Computed properties of ZrSn2Te6 (P-3m1)

ZrSn2Te6 was built from ZrSn2Se6 (P-3m1; itself made from SnSe2 by substitution) by replacing Se by Te.

Method
The geometry is from r2SCAN+D3(BJ) (VASP, 450 eV cutoff) under symmetry constraints. Single-point runs followed with LDA (Quantum ESPRESSO). Values from rev-vdW-DF2 (VASP) follow a separate relaxation.

Computing times, on virtual CPUs of a shared Intel Xeon server
Method | k-points | One run
r2SCAN+D3(BJ) (VASP) | 9×9×2 | not given
rev-vdW-DF2 (VASP) | 9×9×2 | not given
LDA (Quantum ESPRESSO) | 9×9×2 | 6.4 min on 4 CPUs
r2SCAN+rVV10 (VASP) | 9×9×2 | not given
One run is the wall time to compute the 9-atom cell from scratch, at fixed geometry with those k-points, plus any analysis of its bands, orbitals and charges, which differs between methods.

The density of states is a broadened average over interpolated bands, and can be 20% or more from the value at the Fermi level itself.

Structure
The crystal is trigonal (P-3m1). Its primitive cell in POSCAR format:
ZrSn2Te6
1.0
4.0717 0 0
-2.0358 3.5262 0
0 0 20.1574
Te Zr Sn
6 1 2
Direct
0.6667 0.3333 0.0789
0.3333 0.6667 0.9211
0.6667 0.3333 0.414
0.3333 0.6667 0.2541
0.6667 0.3333 0.7459
0.3333 0.6667 0.586
0 0 0.5
0 0 0.8334
0 0 0.1666

Properties
Property | Method and value
Formation energy (eV/atom) | r2SCAN+D3(BJ) gives −0.444, rev-vdW-DF2 gives −0.353
Volume per atom (Å³) | r2SCAN+D3(BJ) gives 32.16, rev-vdW-DF2 gives 31.29
Bulk modulus (GPa) | r2SCAN+D3(BJ) gives 27, rev-vdW-DF2 gives 24
Density of states at E_F (states/eV per atom) | r2SCAN+D3(BJ) gives 0.27, rev-vdW-DF2 gives 0.53, LDA gives 0.41
Shear modulus (GPa) | r2SCAN+D3(BJ) gives 14, rev-vdW-DF2 gives 11
Highest phonon at Γ (cm⁻¹) | rev-vdW-DF2 gives 201

It has no band gap in r2SCAN+D3(BJ), and the states at the Fermi level are mainly Te p. In Quantum ESPRESSO, rev-vdW-DF2 gives a density of states at E_F of 0.47 states/eV per atom (while in VASP it gives 0.53 states/eV per atom).

Stability
At 0 K, rev-vdW-DF2 finds no imaginary vibration at the zone centre.